Relaxed structures: Ge7Si

In Ge7Si, one Si atom in 4 was replaced by Al, In or Bi. All runs used one cell of 32 atoms, in which the atoms and the lattice relaxed.

Ge7Si (P3m1), relaxed in LDA (VASP):
{"group": "P3m1", "cell": {"a": 3.97, "c": 12.997}, "sites": [["Ge", "1a", 0, 0, 0.6558], ["Ge", "1a", 0, 0, 0.8451], ["Ge", "1b", "1/3", "2/3", 0.0966], ["Ge", "1b", "1/3", "2/3", 0.4049], ["Ge", "1b", "1/3", "2/3", 0.5924], ["Ge", "1b", "1/3", "2/3", 0.9085], ["Ge", "1c", "2/3", "1/3", 0.3411], ["Si", "1c", "2/3", "1/3", 0.1556]]}

Al substituting for Si in Ge7Si (P3m1), 1 in 4, relaxed in r2SCAN (VASP):
{"group": "P3m1", "cell": {"a": 7.969, "c": 13.123}, "sites": [["Al", "1a", 0, 0, 0.1558], ["Ge", "1a", 0, 0, 0.3427], ["Ge", "1b", "1/3", "2/3", 0.098], ["Ge", "1b", "1/3", "2/3", 0.4034], ["Ge", "1b", "1/3", "2/3", 0.5907], ["Ge", "1b", "1/3", "2/3", 0.9103], ["Ge", "1c", "2/3", "1/3", 0.6567], ["Ge", "1c", "2/3", "1/3", 0.8425], ["Ge", "3d", 0.1666, 0.3331, 0.8454], ["Ge", "3d", 0.1669, 0.3337, 0.6568], ["Ge", "3d", 0.3322, 0.1661, 0.4067], ["Ge", "3d", 0.3345, 0.1672, 0.5925], ["Ge", "3d", 0.3356, 0.1678, 0.0955], ["Ge", "3d", 0.3362, 0.1681, 0.9095], ["Ge", "3d", 0.5009, 0.0018, 0.3395], ["Si", "3d", 0.5021, 0.0042, 0.154]]}

Al substituting for Si in Ge7Si (P3m1), 1 in 4, relaxed in PBEsol (GPAW):
{"group": "P3m1", "cell": {"a": 7.986, "c": 13.141}, "sites": [["Al", "1a", 0, 0, 0.1558], ["Ge", "1a", 0, 0, 0.3429], ["Ge", "1b", "1/3", "2/3", 0.0981], ["Ge", "1b", "1/3", "2/3", 0.4033], ["Ge", "1b", "1/3", "2/3", 0.5907], ["Ge", "1b", "1/3", "2/3", 0.9103], ["Ge", "1c", "2/3", "1/3", 0.6567], ["Ge", "1c", "2/3", "1/3", 0.8425], ["Ge", "3d", 0.1665, 0.3331, 0.8454], ["Ge", "3d", 0.1669, 0.3337, 0.6568], ["Ge", "3d", 0.3323, 0.1662, 0.4066], ["Ge", "3d", 0.3345, 0.1672, 0.5925], ["Ge", "3d", 0.3354, 0.1677, 0.0957], ["Ge", "3d", 0.3362, 0.1681, 0.9095], ["Ge", "3d", 0.5009, 0.0017, 0.3395], ["Si", "3d", 0.502, 0.0041, 0.154]]}

In substituting for Si in Ge7Si (P3m1), 1 in 4, relaxed in r2SCAN (VASP):
{"group": "P3m1", "cell": {"a": 8.003, "c": 13.168}, "sites": [["Ge", "1a", 0, 0, 0.3521], ["Ge", "1b", "1/3", "2/3", 0.0972], ["Ge", "1b", "1/3", "2/3", 0.4034], ["Ge", "1b", "1/3", "2/3", 0.5909], ["Ge", "1b", "1/3", "2/3", 0.9098], ["Ge", "1c", "2/3", "1/3", 0.6562], ["Ge", "1c", "2/3", "1/3", 0.8404], ["Ge", "3d", 0.1669, 0.3339, 0.845], ["Ge", "3d", 0.167, 0.334, 0.6561], ["Ge", "3d", 0.3346, 0.1673, 0.4083], ["Ge", "3d", 0.3353, 0.1677, 0.5937], ["Ge", "3d", 0.3373, 0.1686, 0.907], ["Ge", "3d", 0.3483, 0.1742, 0.0916], ["Ge", "3d", 0.5008, 0.0016, 0.3405], ["In", "1a", 0, 0, 0.1579], ["Si", "3d", 0.5016, 0.0032, 0.155]]}

Bi substituting for Si in Ge7Si (P3m1), 1 in 4, relaxed in r2SCAN (VASP):
{"group": "P3m1", "cell": {"a": 8.076, "c": 13.137}, "sites": [["Bi", "1a", 0, 0, 0.1558], ["Ge", "1a", 0, 0, 0.3622], ["Ge", "1b", "1/3", "2/3", 0.0958], ["Ge", "1b", "1/3", "2/3", 0.4048], ["Ge", "1b", "1/3", "2/3", 0.5929], ["Ge", "1b", "1/3", "2/3", 0.9081], ["Ge", "1c", "2/3", "1/3", 0.6543], ["Ge", "1c", "2/3", "1/3", 0.8408], ["Ge", "3d", 0.0001, 0.5001, 0.342], ["Ge", "3d", 0.1669, 0.3337, 0.6553], ["Ge", "3d", 0.1673, 0.3347, 0.8452], ["Ge", "3d", 0.3343, 0.1672, 0.5948], ["Ge", "3d", 0.3361, 0.168, 0.9035], ["Ge", "3d", 0.339, 0.1695, 0.4079], ["Ge", "3d", 0.3656, 0.1828, 0.0894], ["Si", "3d", 0.001, 0.5005, 0.1568]]}

Bi substituting for Si in Ge7Si (P3m1), 1 in 4, relaxed in PBEsol (GPAW):
{"group": "P3m1", "cell": {"a": 8.09, "c": 13.147}, "sites": [["Bi", "1a", 0, 0, 0.1556], ["Ge", "1a", 0, 0, 0.3621], ["Ge", "1b", "1/3", "2/3", 0.0958], ["Ge", "1b", "1/3", "2/3", 0.4048], ["Ge", "1b", "1/3", "2/3", 0.5929], ["Ge", "1b", "1/3", "2/3", 0.9081], ["Ge", "1c", "2/3", "1/3", 0.6541], ["Ge", "1c", "2/3", "1/3", 0.841], ["Ge", "3d", 0.0002, 0.5001, 0.3424], ["Ge", "3d", 0.1669, 0.3338, 0.6552], ["Ge", "3d", 0.1675, 0.335, 0.8451], ["Ge", "3d", 0.334, 0.167, 0.5949], ["Ge", "3d", 0.3359, 0.1679, 0.9032], ["Ge", "3d", 0.339, 0.1695, 0.4079], ["Ge", "3d", 0.3657, 0.1828, 0.0893], ["Si", "3d", 0.0014, 0.5007, 0.157]]}

Bi substituting for Si in Ge7Si (P3m1), 1 in 4, relaxed in LDA (VASP):
{"group": "P3m1", "cell": {"a": 8.048, "c": 13.078}, "sites": [["Bi", "1a", 0, 0, 0.1554], ["Ge", "1a", 0, 0, 0.3624], ["Ge", "1b", "1/3", "2/3", 0.0959], ["Ge", "1b", "1/3", "2/3", 0.4048], ["Ge", "1b", "1/3", "2/3", 0.5929], ["Ge", "1b", "1/3", "2/3", 0.9082], ["Ge", "1c", "2/3", "1/3", 0.654], ["Ge", "1c", "2/3", "1/3", 0.8408], ["Ge", "3d", 0.0002, 0.5001, 0.3424], ["Ge", "3d", 0.1669, 0.3338, 0.6552], ["Ge", "3d", 0.1674, 0.3349, 0.8452], ["Ge", "3d", 0.334, 0.167, 0.595], ["Ge", "3d", 0.336, 0.168, 0.9032], ["Ge", "3d", 0.3391, 0.1695, 0.4079], ["Ge", "3d", 0.3665, 0.1833, 0.0893], ["Si", "3d", 0.0015, 0.5007, 0.1571]]}
